Relaxed structures: Pd2PtNi5

The amount of Fe in Pd2PtNi5 was varied, by putting it in place of one Pd atom in cells of 32 and 16 atoms. In each cell the atoms and the lattice relaxed.

Fe substituting for Pd in Pd2PtNi5 (P4/mmm), 12.5% Fe, spin-polarized, relaxed in PBEsol:
{"group": "Fmmm", "cell": {"a": 10.435, "b": 10.443, "c": 14.159}, "sites": [["Fe", "4a", 0, 0, 0], ["Ni", "8c", 0, 0.25, 0.25], ["Ni", "8h", 0, 0.2456, 0], ["Ni", "32p", 0.1181, 0.1261, 0.1236], ["Ni", "32p", 0.1213, 0.1297, 0.3758], ["Pd", "4b", 0, 0, 0.5], ["Pd", "8e", 0.25, 0.25, 0], ["Pd", "8f", 0.25, 0.25, 0.25], ["Pd", "8i", 0, 0, 0.2518], ["Pt", "8d", 0.25, 0, 0.25], ["Pt", "8g", 0.245, 0, 0]]}

Fe substituting for Pd in Pd2PtNi5 (P4/mmm), 25% Fe, spin-polarized, relaxed in PBEsol:
{"group": "Fmmm", "cell": {"a": 7.082, "b": 10.375, "c": 10.404}, "sites": [["Fe", "4b", 0, 0, 0.5], ["Ni", "8i", 0, 0, 0.253], ["Ni", "32p", 0.2476, 0.1187, 0.3731], ["Pd", "4a", 0, 0, 0], ["Pd", "8c", 0, 0.25, 0.25], ["Pt", "8h", 0, 0.2454, 0.5]]}
